Relaxed structures: CaLa2Zn6

A uniaxial stress strained CaLa2Zn6 along [0001]. Positive strain is tensile. The atoms and the rest of the lattice relaxed, so that the only stress is the imposed one.

CaLa2Zn6 (P6/mmm), unstable to distortion according to a learned potential, relaxed in PBEsol (VASP):
{"group": "P6/mmm", "cell": {"a": 7.804, "c": 3.667}, "sites": [["Ca", "1a", 0, 0, 0], ["La", "2c", "1/3", "2/3", 0], ["Zn", "6k", 0, 0.3285, 0.5]]}

CaLa2Zn6 (P6/mmm), -1.5% uniaxial strain along [0001], relaxed in r2SCAN (VASP):
{"group": "P6/mmm", "cell": {"a": 7.867, "c": 3.742}, "sites": [["Ca", "1a", 0, 0, 0], ["La", "2c", "1/3", "2/3", 0], ["Zn", "6k", 0, 0.3281, 0.5]]}

CaLa2Zn6 (P6/mmm), -1.5% uniaxial strain along [0001], relaxed in PBEsol (VASP):
{"group": "P6/mmm", "cell": {"a": 7.839, "c": 3.611}, "sites": [["Ca", "1a", 0, 0, 0], ["La", "2c", "1/3", "2/3", 0], ["Zn", "6k", 0, 0.3286, 0.5]]}

CaLa2Zn6 (P6/mmm), -0.75% uniaxial strain along [0001], relaxed in r2SCAN (VASP):
{"group": "P6/mmm", "cell": {"a": 7.853, "c": 3.77}, "sites": [["Ca", "1a", 0, 0, 0], ["La", "2c", "1/3", "2/3", 0], ["Zn", "6k", 0, 0.3282, 0.5]]}

CaLa2Zn6 (P6/mmm), -0.75% uniaxial strain along [0001], relaxed in PBEsol (VASP):
{"group": "P6/mmm", "cell": {"a": 7.822, "c": 3.639}, "sites": [["Ca", "1a", 0, 0, 0], ["La", "2c", "1/3", "2/3", 0], ["Zn", "6k", 0, 0.3286, 0.5]]}

CaLa2Zn6 (P6/mmm), +0.75% uniaxial strain along [0001], relaxed in r2SCAN (VASP):
{"group": "P6/mmm", "cell": {"a": 7.825, "c": 3.827}, "sites": [["Ca", "1a", 0, 0, 0], ["La", "2c", "1/3", "2/3", 0], ["Zn", "6k", 0, 0.3284, 0.5]]}

CaLa2Zn6 (P6/mmm), +0.75% uniaxial strain along [0001], relaxed in PBEsol (VASP):
{"group": "P6/mmm", "cell": {"a": 7.789, "c": 3.694}, "sites": [["Ca", "1a", 0, 0, 0], ["La", "2c", "1/3", "2/3", 0], ["Zn", "6k", 0, 0.3285, 0.5]]}

CaLa2Zn6 (P6/mmm), +1.5% uniaxial strain along [0001], relaxed in r2SCAN (VASP):
{"group": "P6/mmm", "cell": {"a": 7.811, "c": 3.856}, "sites": [["Ca", "1a", 0, 0, 0], ["La", "2c", "1/3", "2/3", 0], ["Zn", "6k", 0, 0.3285, 0.5]]}

CaLa2Zn6 (P6/mmm), +1.5% uniaxial strain along [0001], relaxed in PBEsol (VASP):
{"group": "P6/mmm", "cell": {"a": 7.774, "c": 3.721}, "sites": [["Ca", "1a", 0, 0, 0], ["La", "2c", "1/3", "2/3", 0], ["Zn", "6k", 0, 0.3286, 0.5]]}

CaLa2Zn6 (P6/mmm), +1.5% uniaxial strain along [0001], other dimensions held, relaxed in r2SCAN (VASP):
{"group": "P6/mmm", "cell": {"a": 7.839, "c": 3.856}, "sites": [["Ca", "1a", 0, 0, 0], ["La", "2c", "1/3", "2/3", 0], ["Zn", "6k", 0, 0.3285, 0.5]]}

CaLa2Zn6 (P6/mmm), +1.5% uniaxial strain along [0001], other dimensions held, relaxed in PBEsol (VASP):
{"group": "P6/mmm", "cell": {"a": 7.804, "c": 3.721}, "sites": [["Ca", "1a", 0, 0, 0], ["La", "2c", "1/3", "2/3", 0], ["Zn", "6k", 0, 0.3286, 0.5]]}
